Relaxed structures from a DFT study of Ge on Pb's site in PbTiO3 (P4mm)

They can include metastable forms and reference structures, such as a clean host or a free molecule. Learned potentials proposed many of the starting structures, and made any amorphous part.

A periodic cell (GeO36Pb11Ti12), relaxed in HSE06:
60
Lattice="7.6846 -3.8423 4.4826 3.8423 7.6846 -4.4826 -3.8423 7.6846 4.4826" pbc="T T T"
Ge 3.839 7.689 -3.89
O 3.844 5.851 -2.856
Ti 5.787 5.749 -2.36
O 1.994 1.979 -0.614
O 1.928 5.758 -0.645
O 5.77 5.768 -0.641
O 1.932 9.614 -0.645
Pb -0.012 3.818 0.098
Pb 3.85 3.845 0.103
Pb 7.724 3.842 0.1
Pb -0.013 7.688 0.128
Pb 3.847 7.697 0.136
Pb 7.679 7.704 0.123
Pb 3.859 11.529 0.124
Pb -0.007 11.558 0.104
O 1.83 0 1.627
O -0.001 1.827 1.621
O 9.697 3.843 1.621
O 5.772 0.009 1.664
O 3.83 1.896 1.672
O 7.695 1.947 1.675
O 1.891 3.831 1.67
O 5.75 3.837 1.655
O 7.692 5.732 1.678
O -0.001 5.765 1.654
O 3.831 5.754 1.666
O 1.919 7.685 1.671
O 5.759 7.678 1.671
O 0.002 9.602 1.658
O 3.837 9.608 1.675
O 1.896 11.54 1.681
Ti 1.941 1.942 2.114
Ti 5.762 1.921 2.123
Ti 9.59 1.901 2.121
Ti 1.91 5.764 2.123
Ti 5.752 5.753 2.125
Ti 9.586 5.787 2.121
Ti 1.915 9.604 2.131
Ti 5.769 9.611 2.169
O 1.925 1.922 3.833
O 5.761 1.918 3.84
O 1.913 5.762 3.842
O 5.756 5.759 3.842
O 5.713 -1.852 3.872
O -1.843 5.706 3.87
O 5.709 9.546 3.873
O 1.917 9.605 3.85
Pb -0.026 7.675 4.583
Pb 3.835 7.67 4.596
Pb 3.843 3.846 4.659
O 5.788 -0.01 6.157
O 3.847 1.901 6.18
O 5.775 3.843 6.174
O 1.908 3.85 6.183
O -0.007 5.791 6.164
O 3.851 5.782 6.178
O 5.79 7.697 6.156
Ti 5.77 1.93 6.648
Ti 1.936 5.773 6.65
Ti 5.772 5.759 6.647

A periodic cell (GeO36Pb11Ti12, charge +2), relaxed in DD-RSH-CAM:
60
Lattice="7.6846 -3.8423 4.4826 3.8423 7.6846 -4.4826 -3.8423 7.6846 4.4826" pbc="T T T"
Ge 3.839 7.684 -2.969
O 3.836 5.913 -2.833
Ti 5.899 5.645 -2.426
O 1.838 5.697 -0.69
O 5.836 5.685 -0.716
O 1.844 9.68 -0.691
O 1.986 1.956 -0.589
Pb 7.677 3.839 0.018
Pb 3.878 3.887 0.016
Pb -0.035 11.472 0.041
Pb -0.044 7.686 0.114
Pb 7.645 7.765 0.071
Pb 3.927 11.484 0.075
Pb 3.86 7.716 0.235
O 1.767 -0.004 1.634
O 5.789 0.002 1.629
O -0.005 1.769 1.647
O 3.848 1.874 1.63
O 7.683 1.956 1.64
O 5.738 3.834 1.601
O 9.753 3.845 1.638
O 1.886 3.855 1.643
O 7.673 5.725 1.645
O 3.829 5.774 1.594
O 1.938 7.689 1.62
O 5.746 7.68 1.623
O 3.841 9.598 1.627
O -0.008 5.779 1.656
O -0.003 9.589 1.656
O 1.889 11.517 1.652
Ti 2.043 2.048 2.046
Ti 9.485 1.796 2.087
Ti 5.762 1.916 2.075
Ti 5.739 5.734 2.081
Ti 1.891 5.775 2.078
Ti 9.479 5.89 2.087
Ti 1.898 9.593 2.095
Ti 5.789 9.626 2.179
O 5.779 1.899 3.784
O 1.988 1.98 3.756
O 1.924 5.797 3.788
O 5.76 5.763 3.785
O 1.921 9.594 3.806
O 5.725 -1.849 3.869
O -1.857 5.722 3.895
O 5.722 9.55 3.866
Pb 7.628 0.061 4.517
Pb 3.812 7.601 4.547
Pb 0.059 7.656 4.503
Pb 3.857 3.846 4.676
O 0.021 5.8 6.139
O 5.792 0.015 6.154
O 3.848 1.899 6.187
O 1.909 3.85 6.182
O 5.769 3.839 6.201
O 3.861 5.781 6.191
O 5.802 7.671 6.163
Ti 5.761 1.952 6.686
Ti 5.768 5.729 6.685
Ti 1.967 5.771 6.661

A periodic cell (GeO36Pb11Ti12, charge +1, net moment 1 μB), relaxed in DD-RSH-CAM:
60
Lattice="7.6846 -3.8423 4.4826 3.8423 7.6846 -4.4826 -3.8423 7.6846 4.4826" pbc="T T T"
Ge 3.839 7.682 -3.534
O 3.839 5.911 -2.87
Ti 5.835 5.702 -2.387
O 1.898 5.733 -0.673
O 5.791 5.735 -0.681
O 1.903 9.638 -0.675
O 1.988 1.963 -0.619
Pb -0.027 3.841 0.072
Pb 7.713 3.838 0.066
Pb 3.864 3.862 0.077
Pb -0.024 7.686 0.134
Pb 7.664 7.727 0.11
Pb -0.017 11.534 0.076
Pb 3.885 11.511 0.113
Pb 3.849 7.701 0.161
O 1.767 -0.003 1.611
O 5.783 0.009 1.642
O -0.004 1.768 1.61
O 5.74 3.832 1.63
O 9.753 3.842 1.61
O -0.003 5.769 1.649
O 3.829 5.752 1.64
O 5.759 7.675 1.65
O 3.829 1.877 1.657
O 7.699 1.961 1.664
O 1.878 3.83 1.662
O 7.693 5.715 1.667
O 1.925 7.686 1.657
O 0.001 9.597 1.651
O 3.837 9.613 1.653
O 1.882 11.54 1.67
Ti 5.762 1.918 2.101
Ti 9.541 1.853 2.106
Ti 1.985 1.986 2.084
Ti 5.743 5.746 2.104
Ti 1.904 5.771 2.102
Ti 9.538 5.829 2.105
Ti 1.91 9.596 2.113
Ti 5.774 9.614 2.163
O 1.947 1.941 3.791
O 5.765 1.908 3.806
O 1.918 5.78 3.811
O 5.751 5.76 3.808
O 1.916 9.599 3.821
O 5.726 -1.856 3.855
O -1.855 5.719 3.862
O 5.718 9.554 3.853
Pb 0.002 7.671 4.544
Pb 3.822 7.641 4.574
Pb 3.852 3.848 4.67
O 5.798 -0.012 6.152
O 3.849 1.896 6.173
O 5.772 3.841 6.18
O 1.909 3.854 6.173
O -0.006 5.806 6.153
O 3.857 5.787 6.174
O 5.806 7.697 6.155
Ti 1.951 5.774 6.645
Ti 5.767 1.939 6.652
Ti 5.772 5.747 6.654

A periodic cell (GeO36Pb11Ti12), relaxed in DD-RSH-CAM:
60
Lattice="7.6846 -3.8423 4.4826 3.8423 7.6846 -4.4826 -3.8423 7.6846 4.4826" pbc="T T T"
Ge 3.839 7.69 -3.864
O 3.843 5.854 -2.85
Ti 5.786 5.749 -2.362
O 1.926 5.756 -0.659
O 5.771 5.766 -0.656
O 1.93 9.615 -0.659
O 1.998 1.982 -0.627
Pb -0.012 3.818 0.112
Pb 3.851 3.846 0.116
Pb 7.724 3.842 0.114
Pb -0.014 7.688 0.144
Pb 7.678 7.705 0.136
Pb 3.86 11.529 0.138
Pb -0.007 11.559 0.118
Pb 3.847 7.697 0.152
O 1.828 0 1.632
O -0.001 1.824 1.627
O 9.7 3.843 1.627
O 5.772 0.009 1.663
O 3.83 1.897 1.67
O 7.696 1.945 1.673
O 1.893 3.831 1.669
O 5.751 3.837 1.655
O 7.694 5.734 1.676
O 0 5.765 1.654
O 3.833 5.756 1.666
O 1.919 7.685 1.671
O 5.759 7.677 1.671
O 0.003 9.603 1.659
O 3.837 9.607 1.674
O 1.898 11.54 1.68
Ti 1.941 1.942 2.112
Ti 5.762 1.921 2.119
Ti 9.589 1.901 2.119
Ti 1.91 5.763 2.12
Ti 5.753 5.753 2.122
Ti 9.586 5.786 2.12
Ti 1.915 9.604 2.128
Ti 5.768 9.61 2.168
O 1.926 1.923 3.817
O 5.762 1.917 3.824
O 1.912 5.761 3.826
O 5.757 5.758 3.827
O 1.916 9.605 3.835
O 5.709 -1.848 3.858
O -1.84 5.702 3.856
O 5.705 9.542 3.86
Pb -0.026 7.675 4.596
Pb 3.834 7.668 4.61
Pb 3.843 3.847 4.678
O 5.787 -0.011 6.155
O 3.847 1.902 6.182
O 5.776 3.843 6.177
O 1.908 3.85 6.185
O -0.009 5.79 6.162
O 3.851 5.782 6.18
O 5.789 7.698 6.155
Ti 5.771 1.927 6.646
Ti 1.933 5.774 6.648
Ti 5.772 5.76 6.645
